Relaxed structures: RuIrNiAl3

In RuIrNiAl3, every Ir atom was replaced by Co, Rh or Pt. Each began in the structure of RuIrNiAl3, and the atoms and the lattice relaxed within its symmetry.

RuCoNiAl3 (P4mm), held on the lattice of RuIrNiAl3, spin-polarized, relaxed in PBE (VASP):
{"group": "P4mm", "cell": {"a": 3.005, "c": 8.733}, "sites": [["Al", "1a", 0, 0, 0.0035], ["Al", "1a", 0, 0, 0.3294], ["Al", "1a", 0, 0, 0.6676], ["Co", "1b", 0.5, 0.5, 0.1593], ["Ni", "1b", 0.5, 0.5, 0.8394], ["Ru", "1b", 0.5, 0.5, 0.5008]]}
